Relaxed structures: Au2ZnGeS4

In Au2ZnGeS4, every Zn atom was replaced by Mg, Co or Cd. Each began in the structure of Au2ZnGeS4, and the atoms and the lattice relaxed within its symmetry.

Au2ZnGeS4 (Pmn21), relaxed in r2SCAN (VASP):
{"group": "Pmn2_1", "cell": {"a": 7.53, "b": 7.157, "c": 6.482}, "sites": [["Au", "4b", 0.1999, 0.7533, 0.9452], ["Ge", "2a", 0, 0.3269, 0.0125], ["S", "2a", 0, 0.3375, 0.6699], ["S", "2a", 0, 0.604, 0.1817], ["S", "4b", 0.2407, 0.1592, 0.1051], ["Zn", "2a", 0, 0.6494, 0.5745]]}

Au2ZnGeS4 (Pmn21), relaxed in PBEsol (VASP):
{"group": "Pmn2_1", "cell": {"a": 7.448, "b": 6.958, "c": 6.404}, "sites": [["Au", "4b", 0.2025, 0.7658, 0.9511], ["Ge", "2a", 0, 0.3248, 0.0089], ["S", "2a", 0, 0.3327, 0.6597], ["S", "2a", 0, 0.6068, 0.1833], ["S", "4b", 0.242, 0.1487, 0.1035], ["Zn", "2a", 0, 0.6547, 0.5781]]}

Au2MgGeS4 (Pmn21), relaxed in PBEsol (VASP):
{"group": "Pmn2_1", "cell": {"a": 7.684, "b": 7.012, "c": 6.372}, "sites": [["Au", "4b", 0.1982, 0.753, 0.9478], ["Ge", "2a", 0, 0.3052, 0.0094], ["Mg", "2a", 0, 0.6499, 0.5778], ["S", "2a", 0, 0.31, 0.662], ["S", "2a", 0, 0.5942, 0.1737], ["S", "4b", 0.2352, 0.1402, 0.1104]]}

Au2CoGeS4 (Pmn21), spin-polarized, not the ground state, relaxed in PBEsol (VASP):
{"group": "Pmn2_1", "cell": {"a": 7.282, "b": 6.928, "c": 6.159}, "sites": [["Au", "4b", 0.1998, 0.7543, 0.9572], ["Co", "2a", 0, 0.6702, 0.5667], ["Ge", "2a", 0, 0.3259, 0.0106], ["S", "2a", 0, 0.3563, 0.6358], ["S", "2a", 0, 0.6156, 0.218], ["S", "4b", 0.2462, 0.8515, 0.5969]]}

Au2CdGeS4 (Pmn21), relaxed in PBEsol (VASP):
{"group": "Pmn2_1", "cell": {"a": 7.755, "b": 7.034, "c": 6.484}, "sites": [["Au", "4b", 0.2008, 0.754, 0.9465], ["Cd", "2a", 0, 0.6455, 0.5753], ["Ge", "2a", 0, 0.3059, 0.0102], ["S", "2a", 0, 0.2982, 0.6672], ["S", "2a", 0, 0.5977, 0.1631], ["S", "4b", 0.2304, 0.1386, 0.1153]]}

Au2CdGeS4 (Pmn21), held on the lattice of Au2ZnGeS4, relaxed in r2SCAN (VASP):
{"group": "Pmn2_1", "cell": {"a": 7.53, "b": 7.152, "c": 6.485}, "sites": [["Au", "4b", 0.199, 0.7484, 0.9442], ["Cd", "2a", 0, 0.6359, 0.5692], ["Ge", "2a", 0, 0.296, 0.0128], ["S", "2a", 0, 0.2959, 0.6735], ["S", "2a", 0, 0.5816, 0.1644], ["S", "4b", 0.2355, 0.1348, 0.1155]]}

Au2CdGeS4 (Pmn21), held on the lattice of Au2ZnGeS4, relaxed in PBEsol (VASP):
{"group": "Pmn2_1", "cell": {"a": 7.452, "b": 6.962, "c": 6.402}, "sites": [["Au", "4b", 0.2008, 0.7619, 0.9507], ["Cd", "2a", 0, 0.6409, 0.5747], ["Ge", "2a", 0, 0.2976, 0.009], ["S", "2a", 0, 0.2931, 0.6631], ["S", "2a", 0, 0.5866, 0.1673], ["S", "4b", 0.2364, 0.1274, 0.1119]]}
